Computed properties of BaBiAlS4 (C2/m)

This crystal was derived from BaBiBS4 (C2/m) by replacing B by Al.

Method
r2SCAN: meta-GGA DFT (VASP), gave the structure
HSE06: hybrid DFT (VASP), at the r2SCAN geometry

Computing times, on virtual CPUs of a shared Intel Xeon server
Method | k-points | One run
r2SCAN (VASP) | 6×6×4 | 6.7 min on 16 CPUs
TM (VASP) | 6×6×4 | 57 min on 8 CPUs
HSE06 (VASP) | 3×3×2 | 14 min on 16 CPUs
One run is the wall time to compute the 14-atom cell from scratch, at fixed geometry with those k-points, plus any analysis of its bands, orbitals and charges, which differs between methods.

An atom moved by 1.0 Å as the cell relaxed, so its bonds may not be those that it was built with. The cell's proportions changed by 25% as it relaxed. A machine-learned potential finds that this structure, once disturbed, distorts and gains at least 58 meV per atom. Spin-orbit coupling is left out of the properties listed below, though the crystal holds Bi. The formation energy's elemental references include the S8 molecule.

Structure
The crystal is monoclinic (C2/m). Its primitive cell in fractional coordinates:
a, b, c = 8.606, 8.606, 8.254 Å; α, β, γ = 110.51°, 110.51°, 46.65°
Al 0.1658 0.1658 0.757
Al 0.8342 0.8342 0.243
S 0.0557 0.0557 0.8526
S 0.9443 0.9443 0.1474
S 0.3186 0.3186 0.9329
S 0.6814 0.6814 0.0671
S 0.8907 0.4172 0.5863
S 0.1093 0.5828 0.4137
S 0.5828 0.1093 0.4137
S 0.4172 0.8907 0.5863
Ba 0.1545 0.1545 0.2471
Ba 0.8455 0.8455 0.7529
Bi 0.4205 0.4205 0.2588
Bi 0.5795 0.5795 0.7412

Stability
At 0 K, the machine-learned potential PET-OMAD-S finds it unstable, with imaginary vibration at the zone centre (down to 82i cm⁻¹).

Properties
Method | Band gap (eV) | Formation energy (eV/atom) | Volume per atom (Å³)
r2SCAN | 1.84 | −1.269 | 29.35
HSE06 | 2.34 | n/a | n/a

In r2SCAN the gap is direct; the valence edge is mainly S p; the conduction edge is mainly Bi p and S p. The hybrid DSH in the program VASP has no result, as it needs a permittivity, and no sound one was reached.